TiIrO4 (I-4m2)

The starting structure is that of IrO2 (I4_1/amd), with 1/2 of the Ir replaced by Ti in one ordered arrangement.

VASP relaxed the cell in PBE, with PBE PAW potentials (O, Ti_sv, Ir), a 520 eV cutoff, Gaussian smearing of 0.1 eV. A copy was also relaxed with the machine-learned potential SevenNet-l3i5.

Computing times, on virtual CPUs of a shared server
Method | k-points | One run
PBE (VASP) | 10×10×10 | 1.9 min on 1 CPU
SevenNet-l3i5 | n/a | under 1 s on 1 CPU
One run is the wall time to compute the 6-atom cell from scratch, at fixed geometry with those k-points, plus any analysis of its bands, orbitals and charges, which differs between methods.

The density of states is a broadened average over interpolated bands, and can be 20% or more from the value at the Fermi level itself.

The crystal is tetragonal (I-4m2). Its primitive cell in fractional coordinates:
a, b, c = 3.864, 3.864, 5.643 Å; α, β, γ = 110.02°, 69.98°, 90°
O 0.9578 0.5422 0.0844
O 0.2044 0.7956 0.5911
O 0.5422 0.9578 0.9156
O 0.7956 0.2044 0.4089
Ti 0 0 0
Ir 0.75 0.75 0.5

At 0 K, SevenNet-l3i5 finds it unstable against strain.

Method | Formation energy (eV/atom) | Volume per atom (Å³) | Density of states at E_F (states/eV per atom)
PBE | −1.738 | 12.29 | 0.60
SevenNet-l3i5 | −1.721 | 12.28 | n/a

It has no band gap in PBE, and the states at the Fermi level are mainly Ir d and O p.